Computed properties of Ge3BiGaTe6 (R3m)

The starting structure is that of Ge3Bi2Te6 (R3m), with 1/2 of the Bi replaced by Ga in one ordered arrangement.

rev-vdW-DF2: plane-wave DFT (VASP), gave the structure

Computing times, on virtual CPUs of a shared server
Method | k-points | One run
rev-vdW-DF2 (VASP) | 9×9×9 | 5.2 min on 16 CPUs
r2SCAN (VASP) | 9×9×9 | 13 min on 6 CPUs
One run is the wall time to compute the 11-atom cell from scratch, at fixed geometry with those k-points, plus any analysis of its bands, orbitals and charges, which differs between methods.

The density of states is a broadened average over interpolated bands, and can be 20% or more from the value at the Fermi level itself. A review of the runs doubts the density of states, as the average over energy may be far from the value at the Fermi level itself, and can even change the other way.

The crystal is trigonal (R3m). Its primitive cell in POSCAR format:
Ge3BiGaTe6
1.0
-2.0977 3.6333 0
2.0977 3.6333 0
0 -2.4222 -20.8081
Ga Ge Te Bi
1 3 6 1
Direct
0.0046 0.0046 0.0137
0.4529 0.4529 0.3587
0.5435 0.5435 0.6304
0.7276 0.7276 0.1829
0.0849 0.0849 0.2548
0.1869 0.1869 0.5606
0.3613 0.3613 0.0838
0.6421 0.6421 0.9262
0.8095 0.8095 0.4284
0.9109 0.9109 0.7328
0.2749 0.2749 0.8248

Property | rev-vdW-DF2
Formation energy (eV/atom) | −0.130
Volume per atom (Å³) | 28.83
Density of states within 0.4 eV of E_F (states/eV per atom) | 0.37

It has no band gap in rev-vdW-DF2.